Relaxed structures: Cd2SeTe

In Cd2SeTe, every Cd atom was replaced by Mn, Zn, Hg or Pb. Each began in the structure of Cd2SeTe, and the atoms and the lattice relaxed within its symmetry.

Mn2SeTe (P-4m2), held on the lattice of Cd2SeTe, spin-polarized, relaxed in PBEsol (VASP):
{"group": "P-4m2", "cell": {"a": 4.46, "c": 6.278}, "sites": [["Mn", "2g", 0, 0.5, 0.2282], ["Se", "1a", 0, 0, 0], ["Te", "1c", 0.5, 0.5, 0.5]]}
